Relaxed structures: GaAl2N3

In GaAl2N3, every N atom was replaced by P or As. Each began in the structure of GaAl2N3, and the atoms and the lattice relaxed within its symmetry.

GaAl2P3 (P3m1), relaxed in PBE (VASP):
{"group": "P3m1", "cell": {"a": 3.885, "c": 19.158}, "sites": [["Al", "1a", 0, 0, 0.5009], ["Al", "1a", 0, 0, 0.8339], ["Al", "1c", "2/3", "1/3", 0.3343], ["Al", "1c", "2/3", "1/3", 0.6674], ["Ga", "1a", 0, 0, 0.1679], ["Ga", "1c", "2/3", "1/3", 0.001], ["P", "1a", 0, 0, 0.2929], ["P", "1a", 0, 0, 0.6257], ["P", "1a", 0, 0, 0.9587], ["P", "1c", "2/3", "1/3", 0.1259], ["P", "1c", "2/3", "1/3", 0.4592], ["P", "1c", "2/3", "1/3", 0.7922]]}

GaAl2As3 (P3m1), relaxed in PBE (VASP):
{"group": "P3m1", "cell": {"a": 4.048, "c": 19.976}, "sites": [["Al", "1a", 0, 0, 0.501], ["Al", "1a", 0, 0, 0.8336], ["Al", "1c", "2/3", "1/3", 0.3346], ["Al", "1c", "2/3", "1/3", 0.6674], ["As", "1a", 0, 0, 0.2932], ["As", "1a", 0, 0, 0.6257], ["As", "1a", 0, 0, 0.9584], ["As", "1c", "2/3", "1/3", 0.1259], ["As", "1c", "2/3", "1/3", 0.4593], ["As", "1c", "2/3", "1/3", 0.792], ["Ga", "1a", 0, 0, 0.1681], ["Ga", "1c", "2/3", "1/3", 0.0009]]}
